Relaxed structures: W4GeSi7

The amount of In in W4GeSi7 was varied, by putting it in place of one Si atom (site 4 of 7) in cells of 24 and 12 atoms. In each cell the atoms and the lattice relaxed.

In substituting for Si (site 4 of 7) in W4GeSi7 (Pm), 7.14% In, relaxed in PBE (VASP):
24
Lattice="-4.632 4.6201 -0.0191 -4.632 -4.6201 -0.0191 4.6374 0 8.0301" pbc="T T T"
Si -3.503 -2.261 0.599
Si -3.503 2.261 0.599
In -6.989 0 1.292
Si -2.306 0 1.317
W -1.115 -2.235 2.003
W -1.115 2.235 2.003
Si -4.655 0 2.65
Si -0.076 0 2.692
Ge -3.451 -2.325 3.316
Ge -3.451 2.325 3.316
W -2.304 0 4.01
W 2.362 0 4.125
Si -1.16 -2.313 4.705
Si -1.16 2.313 4.705
Si -4.616 0 5.337
Si 0.031 0 5.349
W 1.162 -2.316 6.029
W 1.162 2.316 6.029
Si -2.324 0 6.597
Si 2.325 0 6.685
Si -1.153 -2.306 7.358
Si -1.153 2.306 7.358
W 0.074 0 7.962
W 4.564 0 7.973

In substituting for Si (site 4 of 7) in W4GeSi7 (Pm), 14.3% In, relaxed in PBE (VASP):
12
Lattice="4.6934 0 0.046 0 4.6302 0 0.0517 0 8.1137" pbc="T T T"
Si 1.089 2.315 0.58
In 2.299 0 1.366
W 3.648 2.315 2.121
Si 4.631 0 2.813
Ge 1.252 2.315 3.374
W 2.413 0 4.191
Si 3.564 2.315 4.819
Si 0.058 0 5.412
W 1.217 2.315 6.1
Si 2.387 0 6.726
Si 3.545 2.315 7.507
W 4.741 0 8.027
